Relaxed structures: Cs3TaO8

In Cs3TaO8, every Cs atom was replaced by K or Rb. Each began in the structure of Cs3TaO8, and the atoms and the lattice relaxed within its symmetry.

Rb3TaO8 (I-42m), held on the lattice of Cs3TaO8, relaxed in PBEsol (VASP):
{"group": "I-42m", "cell": {"a": 7.378, "c": 8.2}, "sites": [["O", "8i", 0.131, 0.131, 0.1813], ["O", "8i", 0.1976, 0.1976, 0.0192], ["Rb", "2b", 0, 0, 0.5], ["Rb", "4d", 0, 0.5, 0.25], ["Ta", "2a", 0, 0, 0]]}

Rb3TaO8 (I-42m), held on the lattice of Cs3TaO8, relaxed in LDA (SIESTA):
{"group": "I-42m", "cell": {"a": 7.234, "c": 7.932}, "sites": [["O", "8i", 0.1324, 0.1324, 0.1861], ["O", "8i", 0.2001, 0.2001, 0.0198], ["Rb", "2b", 0, 0, 0.5], ["Rb", "4d", 0, 0.5, 0.25], ["Ta", "2a", 0, 0, 0]]}
